Relaxed structures: ZrHfSi2

In ZrHfSi2, every Zr atom was replaced by V or Ta. Each began in the structure of ZrHfSi2, and the atoms and the lattice relaxed within its symmetry.

TaHfSi2 (P21/m), held on the lattice of ZrHfSi2, relaxed in PBEsol:
{"group": "P2_1/m", "cell": {"a": 5.24, "b": 3.766, "c": 6.884, "beta": 90.2}, "sites": [["Hf", "2e", 0.1246, 0.25, 0.8244], ["Si", "2e", 0.1473, 0.75, 0.5414], ["Si", "2e", 0.3626, 0.75, 0.0485], ["Ta", "2e", 0.3706, 0.25, 0.3236]]}
